Relaxed structures: V8Ga4BC3

Biaxial strain was applied to V8Ga4BC3 in the (0001) plane. Positive strain is tensile. The atoms and the rest of the lattice relaxed, so that the only stress is the imposed one.

V8Ga4BC3 (R3m), -1.6% biaxial strain in the (0001) plane, relaxed in r2SCAN (VASP):
{"group": "R3m", "cell": {"a": 5.729, "c": 19.667}, "sites": [["B", "3a", 0, 0, 0.3903], ["C", "9b", 0.0003, 0.5002, 0.3901], ["Ga", "3a", 0, 0, 0.5564], ["Ga", "9b", 0.002, 0.501, 0.5581], ["V", "3a", 0, 0, 0.7813], ["V", "3a", 0, 0, 0.9994], ["V", "9b", 0.0062, 0.5031, 0.7825], ["V", "9b", 0.169, 0.338, 0.3315]]}

V8Ga4BC3 (R3m), -1.6% biaxial strain in the (0001) plane, relaxed in PBEsol (GPAW):
{"group": "R3m", "cell": {"a": 5.72, "c": 19.569}, "sites": [["B", "3a", 0, 0, 0.1096], ["C", "9b", 0.1668, 0.3336, 0.4432], ["Ga", "3a", 0, 0, 0.9437], ["Ga", "9b", 0.1675, 0.3351, 0.2753], ["V", "3a", 0, 0, 0.5004], ["V", "3a", 0, 0, 0.7189], ["V", "9b", 0.005, 0.5025, 0.5017], ["V", "9b", 0.1699, 0.3398, 0.0509]]}

V8Ga4BC3 (R3m), -0.8% biaxial strain in the (0001) plane, relaxed in r2SCAN (VASP):
{"group": "R3m", "cell": {"a": 5.776, "c": 19.566}, "sites": [["B", "3a", 0, 0, 0.1097], ["C", "9b", 0.1668, 0.3337, 0.4433], ["Ga", "3a", 0, 0, 0.9436], ["Ga", "9b", 0.1677, 0.3354, 0.2752], ["V", "3a", 0, 0, 0.5005], ["V", "3a", 0, 0, 0.7188], ["V", "9b", 0.0048, 0.5024, 0.5017], ["V", "9b", 0.1699, 0.3399, 0.051]]}

V8Ga4BC3 (R3m), -0.8% biaxial strain in the (0001) plane, relaxed in PBEsol (GPAW):
{"group": "R3m", "cell": {"a": 5.766, "c": 19.463}, "sites": [["B", "3a", 0, 0, 0.8904], ["C", "9b", 0.0003, 0.5002, 0.8901], ["Ga", "3a", 0, 0, 0.0562], ["Ga", "9b", 0.0019, 0.5009, 0.0581], ["V", "3a", 0, 0, 0.2809], ["V", "3a", 0, 0, 0.4998], ["V", "9b", 0.0069, 0.5034, 0.2822], ["V", "9b", 0.1692, 0.3384, 0.8318]]}

V8Ga4BC3 (R3m), +0.8% biaxial strain in the (0001) plane, relaxed in r2SCAN (VASP):
{"group": "R3m", "cell": {"a": 5.869, "c": 19.358}, "sites": [["B", "3a", 0, 0, 0.1096], ["C", "9b", 0.1669, 0.3338, 0.4434], ["Ga", "3a", 0, 0, 0.9438], ["Ga", "9b", 0.168, 0.336, 0.2751], ["V", "3a", 0, 0, 0.5001], ["V", "3a", 0, 0, 0.7192], ["V", "9b", 0.005, 0.5025, 0.5013], ["V", "9b", 0.1704, 0.3407, 0.0513]]}

V8Ga4BC3 (R3m), +0.8% biaxial strain in the (0001) plane, relaxed in PBEsol (GPAW):
{"group": "R3m", "cell": {"a": 5.859, "c": 19.249}, "sites": [["B", "3a", 0, 0, 0.8904], ["C", "9b", 0.0004, 0.5002, 0.89], ["Ga", "3a", 0, 0, 0.0561], ["Ga", "9b", 0.0021, 0.5011, 0.0582], ["V", "3a", 0, 0, 0.2805], ["V", "3a", 0, 0, 0.5002], ["V", "9b", 0.0078, 0.5039, 0.2818], ["V", "9b", 0.1694, 0.3387, 0.8323]]}

V8Ga4BC3 (R3m), +1.6% biaxial strain in the (0001) plane, relaxed in r2SCAN (VASP):
{"group": "R3m", "cell": {"a": 5.915, "c": 19.252}, "sites": [["B", "3a", 0, 0, 0.8904], ["C", "9b", 0.0005, 0.5002, 0.8898], ["Ga", "3a", 0, 0, 0.0561], ["Ga", "9b", 0.0028, 0.5014, 0.0583], ["V", "3a", 0, 0, 0.2806], ["V", "3a", 0, 0, 0.5001], ["V", "9b", 0.0079, 0.5039, 0.2819], ["V", "9b", 0.1692, 0.3385, 0.8323]]}

V8Ga4BC3 (R3m), +1.6% biaxial strain in the (0001) plane, relaxed in PBEsol (GPAW):
{"group": "R3m", "cell": {"a": 5.906, "c": 19.143}, "sites": [["B", "3a", 0, 0, 0.8904], ["C", "9b", 0.0004, 0.5002, 0.8899], ["Ga", "3a", 0, 0, 0.056], ["Ga", "9b", 0.0023, 0.5011, 0.0582], ["V", "3a", 0, 0, 0.2803], ["V", "3a", 0, 0, 0.5004], ["V", "9b", 0.0082, 0.5041, 0.2817], ["V", "9b", 0.1694, 0.3389, 0.8325]]}

V8Ga4BC3 (R3m), +1.6% biaxial strain in the (0001) plane, other dimensions held, relaxed in r2SCAN (VASP):
{"group": "R3m", "cell": {"a": 5.915, "c": 19.462}, "sites": [["B", "3a", 0, 0, 0.8904], ["C", "9b", 0.0005, 0.5002, 0.8899], ["Ga", "3a", 0, 0, 0.0561], ["Ga", "9b", 0.0027, 0.5013, 0.0583], ["V", "3a", 0, 0, 0.2803], ["V", "3a", 0, 0, 0.5004], ["V", "9b", 0.0079, 0.5039, 0.2816], ["V", "9b", 0.1693, 0.3386, 0.8325]]}

V8Ga4BC3 (R3m), +1.6% biaxial strain in the (0001) plane, other dimensions held, relaxed in PBEsol (GPAW):
{"group": "R3m", "cell": {"a": 5.906, "c": 19.355}, "sites": [["B", "3a", 0, 0, 0.8904], ["C", "9b", 0.0004, 0.5002, 0.8899], ["Ga", "3a", 0, 0, 0.056], ["Ga", "9b", 0.0021, 0.501, 0.0582], ["V", "3a", 0, 0, 0.28], ["V", "3a", 0, 0, 0.5007], ["V", "9b", 0.0082, 0.5041, 0.2814], ["V", "9b", 0.1695, 0.3389, 0.8328]]}
